Relaxed structures: Co4Cu3

The amount of Ni in Co4Cu3 was varied, by putting it in place of one Co atom (site 8 of 8) in cells of 42 and 14 atoms. In each cell the atoms and the lattice relaxed.

Ni substituting for Co (site 8 of 8) in Co4Cu3 (P3m1), 4.17% Ni, spin-polarized, relaxed in PBEsol:
{"group": "P31m", "cell": {"a": 4.28, "c": 28.568}, "sites": [["Co", "1a", 0, 0, 0.175], ["Co", "1a", 0, 0, 0.4608], ["Co", "1a", 0, 0, 0.8926], ["Co", "2b", "1/3", "2/3", 0.0388], ["Co", "2b", "1/3", "2/3", 0.1743], ["Co", "2b", "1/3", "2/3", 0.4608], ["Co", "2b", "1/3", "2/3", 0.8926], ["Co", "3c", 0, 0.3333, 0.3939], ["Co", "3c", 0, 0.3333, 0.1068], ["Co", "3c", 0, 0.3333, 0.8256], ["Co", "3c", 0, 0.3334, 0.6798], ["Cu", "1a", 0, 0, 0.3207], ["Cu", "1a", 0, 0, 0.6074], ["Cu", "1a", 0, 0, 0.7524], ["Cu", "2b", "1/3", "2/3", 0.3207], ["Cu", "2b", "1/3", "2/3", 0.6074], ["Cu", "2b", "1/3", "2/3", 0.7524], ["Cu", "3c", 0, 0.3333, 0.534], ["Cu", "3c", 0, 0.3334, 0.9657], ["Cu", "3c", 0, 0.3336, 0.2473], ["Ni", "1a", 0, 0, 0.0377]]}

Ni substituting for Co (site 8 of 8) in Co4Cu3 (P3m1), 12.5% Ni, spin-polarized, relaxed in PBEsol:
14
Lattice="2.14 1.2355 0 -2.14 1.2355 0 0 0 28.5575" pbc="T T T"
Cu -0.713 1.236 0.983
Co 0.713 1.236 3.067
Co -0.713 1.236 4.98
Cu 0.713 1.236 7.071
Co -0.713 1.236 9.142
Cu 0.713 1.236 11.21
Cu -0.713 1.236 13.311
Co 0.713 1.236 15.398
Co -0.713 1.236 17.308
Cu 0.713 1.236 19.395
Cu -0.713 1.236 21.492
Co 0.713 1.236 23.575
Co -0.713 1.236 25.497
Ni 0.713 1.236 27.474
